Relaxed structures: Mn8LiCo15Si8

A second Li atom was put on Co sites at different distances from the first, in Li-doped MnCo2Si. All runs used one cell of 32 atoms, in which the atoms and the lattice relaxed.

Mn8LiCo15Si8 (F-43m), spin-polarized, relaxed in r2SCAN:
{"group": "F-43m", "cell": {"a": 11.168}, "sites": [["Co", "4b", 0, 0, 0.5], ["Co", "4c", 0.25, 0.25, 0.25], ["Co", "4d", 0.25, 0.25, 0.75], ["Co", "24f", 0, 0, 0.2511], ["Co", "24g", 0.0002, 0.25, 0.25], ["Li", "4a", 0, 0, 0], ["Mn", "16e", 0.1232, 0.1232, 0.1232], ["Mn", "16e", 0.1247, 0.1247, 0.6247], ["Si", "16e", 0.1253, 0.1253, 0.3747], ["Si", "16e", 0.1265, 0.1265, 0.8735]]}

Mn8LiCo15Si8 (F-43m), spin-polarized, relaxed in PBEsol:
{"group": "F-43m", "cell": {"a": 11.118}, "sites": [["Co", "4b", 0, 0, 0.5], ["Co", "4c", 0.25, 0.25, 0.25], ["Co", "4d", 0.25, 0.25, 0.75], ["Co", "24f", 0, 0, 0.2508], ["Co", "24g", 0.0003, 0.25, 0.25], ["Li", "4a", 0, 0, 0], ["Mn", "16e", 0.1233, 0.1233, 0.1233], ["Mn", "16e", 0.1247, 0.1247, 0.6247], ["Si", "16e", 0.1251, 0.1251, 0.3749], ["Si", "16e", 0.1262, 0.1262, 0.8738]]}

Mn4LiCo7Si4 (Immm), close pair, spin-polarized, relaxed in r2SCAN:
{"group": "Immm", "cell": {"a": 7.924, "b": 7.955, "c": 11.18}, "sites": [["Co", "4i", 0, 0, 0.3751], ["Co", "4j", 0, 0.5, 0.1263], ["Co", "4j", 0, 0.5, 0.3743], ["Co", "16o", 0.2499, 0.2497, 0.3756], ["Li", "4i", 0, 0, 0.1269], ["Mn", "4e", 0.2474, 0.5, 0.5], ["Mn", "4f", 0.2485, 0, 0.5], ["Mn", "8l", 0, 0.247, 0.2495], ["Si", "4g", 0, 0.264, 0], ["Si", "4h", 0, 0.2493, 0.5], ["Si", "8m", 0.2463, 0.5, 0.2477]]}

Mn4LiCo7Si4 (Immm), close pair, spin-polarized, relaxed in PBEsol:
{"group": "Immm", "cell": {"a": 7.861, "b": 7.862, "c": 11.114}, "sites": [["Co", "4i", 0, 0, 0.3755], ["Co", "4j", 0, 0.5, 0.1249], ["Co", "4j", 0, 0.5, 0.3763], ["Co", "16o", 0.2488, 0.2494, 0.375], ["Li", "4i", 0, 0, 0.128], ["Mn", "4e", 0.2405, 0, 0], ["Mn", "4f", 0.2486, 0, 0.5], ["Mn", "8l", 0, 0.247, 0.249], ["Si", "4g", 0, 0.2544, 0], ["Si", "4h", 0, 0.25, 0.5], ["Si", "8m", 0.2467, 0.5, 0.2491]]}

Mn4LiCo7Si4 (Amm2), middle pair, spin-polarized, relaxed in r2SCAN:
{"group": "Amm2", "cell": {"a": 3.948, "b": 7.907, "c": 11.164}, "sites": [["Co", "2b", 0.5, 0, 0.1257], ["Co", "2b", 0.5, 0, 0.3747], ["Co", "2b", 0.5, 0, 0.6241], ["Co", "4d", 0, 0.2474, 0.375], ["Co", "4d", 0, 0.2494, 0.1248], ["Li", "2b", 0.5, 0, 0.876], ["Mn", "2a", 0, 0, 0.4994], ["Mn", "2a", 0, 0, 0.9967], ["Mn", "4e", 0.5, 0.2473, 0.752], ["Si", "2a", 0, 0, 0.2493], ["Si", "2a", 0, 0, 0.7471], ["Si", "4e", 0.5, 0.2472, 0.5017]]}

Mn4LiCo7Si4 (Amm2), middle pair, spin-polarized, relaxed in PBEsol:
{"group": "Amm2", "cell": {"a": 3.929, "b": 7.866, "c": 11.115}, "sites": [["Co", "2b", 0.5, 0, 0.1257], ["Co", "2b", 0.5, 0, 0.3747], ["Co", "2b", 0.5, 0, 0.6243], ["Co", "4d", 0, 0.248, 0.375], ["Co", "4d", 0, 0.2493, 0.1248], ["Li", "2b", 0.5, 0, 0.8759], ["Mn", "2a", 0, 0, 0.4995], ["Mn", "2a", 0, 0, 0.9967], ["Mn", "4e", 0.5, 0.2474, 0.7518], ["Si", "2a", 0, 0, 0.2497], ["Si", "2a", 0, 0, 0.7478], ["Si", "4e", 0.5, 0.2475, 0.5012]]}

Mn4LiCo7Si4 (Fd-3m), far pair, spin-polarized, relaxed in r2SCAN:
{"group": "Fd-3m", "origin": 2, "cell": {"a": 11.208}, "sites": [["Co", "8b", 0.125, 0.125, 0.625], ["Co", "48f", 0.1248, 0.375, 0.375], ["Li", "8a", 0.125, 0.125, 0.125], ["Mn", "16c", 0, 0, 0], ["Mn", "16d", 0, 0, 0.5], ["Si", "32e", 0.0024, 0.0024, 0.7476]]}

Mn4LiCo7Si4 (Fd-3m), far pair, spin-polarized, relaxed in PBEsol:
{"group": "Fd-3m", "origin": 2, "cell": {"a": 11.125}, "sites": [["Co", "8b", 0.125, 0.125, 0.625], ["Co", "48f", 0.1247, 0.375, 0.875], ["Li", "8a", 0.125, 0.125, 0.125], ["Mn", "16c", 0, 0, 0], ["Mn", "16d", 0, 0, 0.5], ["Si", "32e", 0.0016, 0.0016, 0.7484]]}
